Relaxed structures: AgAlSe2

Biaxial strain was applied to AgAlSe2 in the (0001) plane. Positive strain is tensile. Indices refer to the conventional cell of the ordered crystal (P3m1). The atoms and the rest of the lattice relaxed, so that the only stress is the imposed one.

AgAlSe2 (P3m1), relaxed in LDA (VASP):
{"group": "P3m1", "cell": {"a": 3.677, "c": 6.959}, "sites": [["Ag", "1a", 0, 0, 0.0034], ["Al", "1b", "1/3", "2/3", 0.459], ["Se", "1a", 0, 0, 0.647], ["Se", "1c", "2/3", "1/3", 0.2421]]}

AgAlSe2 (P3m1), relaxed in OFR2 (VASP):
{"group": "P3m1", "cell": {"a": 3.701, "c": 7.072}, "sites": [["Ag", "1a", 0, 0, 0.001], ["Al", "1b", "1/3", "2/3", 0.4591], ["Se", "1a", 0, 0, 0.6449], ["Se", "1c", "2/3", "1/3", 0.2465]]}

AgAlSe2 (P3m1), -0.5% biaxial strain in the (0001) plane, relaxed in r2SCAN (VASP):
{"group": "P3m1", "cell": {"a": 3.701, "c": 7.152}, "sites": [["Ag", "1a", 0, 0, 0.9986], ["Al", "1b", "1/3", "2/3", 0.4593], ["Se", "1a", 0, 0, 0.6439], ["Se", "1c", "2/3", "1/3", 0.2498]]}

AgAlSe2 (P3m1), -0.5% biaxial strain in the (0001) plane, relaxed in PBEsol (Quantum ESPRESSO):
{"group": "P3m1", "cell": {"a": 3.683, "c": 7.063}, "sites": [["Ag", "1a", 0, 0, 0.0014], ["Al", "1b", "1/3", "2/3", 0.4589], ["Se", "1a", 0, 0, 0.6463], ["Se", "1c", "2/3", "1/3", 0.2448]]}

AgAlSe2 (P3m1), -0.5% biaxial strain in the (0001) plane, relaxed in LDA (VASP):
{"group": "P3m1", "cell": {"a": 3.659, "c": 6.981}, "sites": [["Ag", "1a", 0, 0, 0.0025], ["Al", "1b", "1/3", "2/3", 0.459], ["Se", "1a", 0, 0, 0.6474], ["Se", "1c", "2/3", "1/3", 0.2425]]}

AgAlSe2 (P3m1), -0.5% biaxial strain in the (0001) plane, relaxed in OFR2 (VASP):
{"group": "P3m1", "cell": {"a": 3.683, "c": 7.092}, "sites": [["Ag", "1a", 0, 0, 0.0003], ["Al", "1b", "1/3", "2/3", 0.4591], ["Se", "1a", 0, 0, 0.6453], ["Se", "1c", "2/3", "1/3", 0.2468]]}

AgAlSe2 (P3m1), -1% biaxial strain in the (0001) plane, relaxed in r2SCAN (VASP):
{"group": "P3m1", "cell": {"a": 3.683, "c": 7.172}, "sites": [["Ag", "1a", 0, 0, 0.9979], ["Al", "1b", "1/3", "2/3", 0.4593], ["Se", "1a", 0, 0, 0.6443], ["Se", "1c", "2/3", "1/3", 0.25]]}

AgAlSe2 (P3m1), -1% biaxial strain in the (0001) plane, relaxed in PBEsol (Quantum ESPRESSO):
{"group": "P3m1", "cell": {"a": 3.664, "c": 7.084}, "sites": [["Ag", "1a", 0, 0, 0.0007], ["Al", "1b", "1/3", "2/3", 0.459], ["Se", "1a", 0, 0, 0.6467], ["Se", "1c", "2/3", "1/3", 0.2452]]}

AgAlSe2 (P3m1), -1% biaxial strain in the (0001) plane, relaxed in LDA (VASP):
{"group": "P3m1", "cell": {"a": 3.64, "c": 7.003}, "sites": [["Ag", "1a", 0, 0, 0.0017], ["Al", "1b", "1/3", "2/3", 0.4591], ["Se", "1a", 0, 0, 0.6478], ["Se", "1c", "2/3", "1/3", 0.2429]]}

AgAlSe2 (P3m1), -1% biaxial strain in the (0001) plane, relaxed in OFR2 (VASP):
{"group": "P3m1", "cell": {"a": 3.664, "c": 7.113}, "sites": [["Ag", "1a", 0, 0, 0.9995], ["Al", "1b", "1/3", "2/3", 0.4591], ["Se", "1a", 0, 0, 0.6457], ["Se", "1c", "2/3", "1/3", 0.2471]]}

AgAlSe2 (P3m1), -1.5% biaxial strain in the (0001) plane, relaxed in r2SCAN (VASP):
{"group": "P3m1", "cell": {"a": 3.664, "c": 7.191}, "sites": [["Ag", "1a", 0, 0, 0.9972], ["Al", "1b", "1/3", "2/3", 0.4593], ["Se", "1a", 0, 0, 0.6446], ["Se", "1c", "2/3", "1/3", 0.2503]]}

AgAlSe2 (P3m1), -1.5% biaxial strain in the (0001) plane, relaxed in PBEsol (Quantum ESPRESSO):
{"group": "P3m1", "cell": {"a": 3.646, "c": 7.105}, "sites": [["Ag", "1a", 0, 0, 0.9999], ["Al", "1b", "1/3", "2/3", 0.459], ["Se", "1a", 0, 0, 0.6471], ["Se", "1c", "2/3", "1/3", 0.2455]]}

AgAlSe2 (P3m1), -1.5% biaxial strain in the (0001) plane, relaxed in LDA (VASP):
{"group": "P3m1", "cell": {"a": 3.622, "c": 7.025}, "sites": [["Ag", "1a", 0, 0, 0.001], ["Al", "1b", "1/3", "2/3", 0.4591], ["Se", "1a", 0, 0, 0.6482], ["Se", "1c", "2/3", "1/3", 0.2433]]}

AgAlSe2 (P3m1), -1.5% biaxial strain in the (0001) plane, relaxed in OFR2 (VASP):
{"group": "P3m1", "cell": {"a": 3.646, "c": 7.133}, "sites": [["Ag", "1a", 0, 0, 0.9988], ["Al", "1b", "1/3", "2/3", 0.4591], ["Se", "1a", 0, 0, 0.6461], ["Se", "1c", "2/3", "1/3", 0.2474]]}

AgAlSe2 (P3m1), -1.5% biaxial strain in the (0001) plane, other dimensions held, relaxed in r2SCAN (VASP):
{"group": "P3m1", "cell": {"a": 3.664, "c": 7.134}, "sites": [["Ag", "1a", 0, 0, 0.998], ["Al", "1b", "1/3", "2/3", 0.4592], ["Se", "1a", 0, 0, 0.6448], ["Se", "1c", "2/3", "1/3", 0.2494]]}

AgAlSe2 (P3m1), -1.5% biaxial strain in the (0001) plane, other dimensions held, relaxed in PBEsol (Quantum ESPRESSO):
{"group": "P3m1", "cell": {"a": 3.646, "c": 7.041}, "sites": [["Ag", "1a", 0, 0, 0.0008], ["Al", "1b", "1/3", "2/3", 0.4588], ["Se", "1a", 0, 0, 0.6472], ["Se", "1c", "2/3", "1/3", 0.2447]]}

AgAlSe2 (P3m1), -1.5% biaxial strain in the (0001) plane, other dimensions held, relaxed in LDA (VASP):
{"group": "P3m1", "cell": {"a": 3.622, "c": 6.959}, "sites": [["Ag", "1a", 0, 0, 0.0019], ["Al", "1b", "1/3", "2/3", 0.4589], ["Se", "1a", 0, 0, 0.6482], ["Se", "1c", "2/3", "1/3", 0.2425]]}

AgAlSe2 (P3m1), -1.5% biaxial strain in the (0001) plane, other dimensions held, relaxed in OFR2 (VASP):
{"group": "P3m1", "cell": {"a": 3.646, "c": 7.071}, "sites": [["Ag", "1a", 0, 0, 0.9997], ["Al", "1b", "1/3", "2/3", 0.459], ["Se", "1a", 0, 0, 0.6462], ["Se", "1c", "2/3", "1/3", 0.2466]]}
